Crystal record: Co3NiPt4 (Im-3m)

This crystal was built from CoFe (Pm-3m) by replacing 25% of the Co by Ni in an ordered pattern, then replacing Fe by Pt.

How was it computed?
We optimised the atoms and lattice with plane-wave PBE in our DFT code, keeping the symmetry. We then ran BLYP (VASP) and all-electron LDA (VWN) (FLEUR) on the result. For comparison we relaxed it with the machine-learned potential PET-OMat-S.

Computing times, on virtual CPUs of a shared Intel Xeon (Granite Rapids) server
Method | k-points | One run
PBE (our DFT code) | 10×10×10 | 1.9 min on 2 CPUs
BLYP (VASP) | 10×10×10 | not given
LDA (VWN) (FLEUR) | 10×10×10 | not given
PET-OMat-S | n/a | under 1 s on 1 CPU
One run is the wall time to compute the 8-atom cell from scratch, at fixed geometry with those k-points, plus any analysis of its bands, orbitals and charges, which differs between methods.

A machine-learned potential finds that this structure, once disturbed, distorts and gains at least 144 meV per atom. The density of states is a broadened average over interpolated bands, and can be 20% or more from the value at the Fermi level itself. Bulk Co3NiPt4 was computed with parallel spins. At its relaxed geometry under PBE, the lower of two antiparallel starts ends about 50 meV per magnetic atom higher, and no other order was tried.

Where are the atoms?
The crystal is cubic (Im-3m). Its primitive cell in extended XYZ format, in Å:
8
Lattice="-3.0137 4.262 0 3.0137 0 4.262 3.0137 0 -4.262" pbc="T T T"
Pt 0 0 0
Pt 0 2.131 -2.131
Pt 3.014 0 0
Pt 0 2.131 2.131
Ni 1.507 2.131 0
Co 1.507 0 2.131
Co -1.507 2.131 0
Co 1.507 0 -2.131

What does the calculation predict?
Method | Formation energy (eV/atom) | Spin moment per atom (μB) | Volume per atom (Å³) | Density of states at E_F (states/eV per atom)
PBE | 0.066 | 1.03 | 13.69 | 1.62
PET-OMat-S | 0.052 | n/a | 13.52 | n/a
BLYP | n/a | 1.01 | n/a | 1.75
LDA (VWN) | n/a | 0.99 | n/a | 1.93

It has no band gap in PBE, and the states at the Fermi level are mainly Co d and Pt d. The force field EAM disagrees on the volume per atom, giving 12.40 Å³.

What is known of its stability?
At 0 K, PET-OMat-S finds it unstable against strain. In PBE it is unstable against its elements.